Computed properties of WZrSi2 (P21/m)

This crystal was modelled from WTiSi2 (P21/m; itself made from TiSi by substitution) by replacing Ti by Zr.

The DFT code relaxed the cell in r2SCAN, with the DFT code's soft PAW datasets, plane waves to 500 eV, Gaussian smearing of 0.1 eV. A copy was also relaxed with the hybrid HSE06.

Computing times, on virtual CPUs of a shared AMD EPYC server
Method | k-points | One run
r2SCAN | 8×10×7 | 1.9 min on 1 CPU
r2SCAN+SOC | 8×10×7 | 2.5 min on 2 CPUs
HSE06 | 7×8×6 | 61 s on 6 CPUs
HSE12s | 7×8×6 | 81 s on 6 CPUs
One run is the wall time to compute the 8-atom cell from scratch, at fixed geometry with those k-points, plus any analysis of its bands, orbitals and charges, which differs between methods.

The resistivity is only the part that phonons cause in a perfect, ordered crystal, by the Boltzmann equation with harmonic phonons and no thermal expansion. In tests, half of 74 compounds measured 1.1 to 2 times r2SCAN's value, or 1.2 to 2.1 times PBEsol's, in part from their defects. A quarter measured more, carbides often several times as much, and a few about a third less than was computed. Spin-orbit coupling is left out, and can matter with W: in tests with Ta, W, Re, Ir and Pt, leaving it out put the resistivity 4 to 36% low. The mean over directions is the inverse of the mean conductivity, and is near a polycrystal's value. HSE06 tends to make a metal's bands too wide and its moments too large, so a GGA is often nearer to measurement.

The crystal is monoclinic (P21/m). Its primitive cell in JSON:
{"lattice_angstrom": [[5.0279, 0.0, 0.1636], [0.0, 4.0894, 0.0], [0.2091, 0.0, 6.153]], "species": ["Si", "Si", "Si", "Si", "Zr", "Zr", "W", "W"], "fractional": [[0.863, 0.75, 0.5627], [0.137, 0.25, 0.4373], [0.3311, 0.25, 0.9774], [0.6689, 0.75, 0.0226], [0.3532, 0.75, 0.6778], [0.6468, 0.25, 0.3222], [0.8534, 0.25, 0.8184], [0.1466, 0.75, 0.1816]]}

Formation energy (eV/atom): r2SCAN gives −0.415, HSE06 gives −0.451
Volume per atom (Å³): r2SCAN gives 15.80, HSE06 gives 15.68
Resistivity from phonons at 300 K (mean over directions), in μΩ cm: r2SCAN gives 81.2

It has no band gap in r2SCAN, and the states at the Fermi level are mainly W d and Zr d. It has none in HSE06 or HSE12s either.

At 0 K, r2SCAN finds no imaginary vibration in a supercell of 144 atoms, though the machine-learned potential PET-OMat-S finds it unstable, with imaginary vibration in a supercell of 64 atoms (down to 32i cm⁻¹).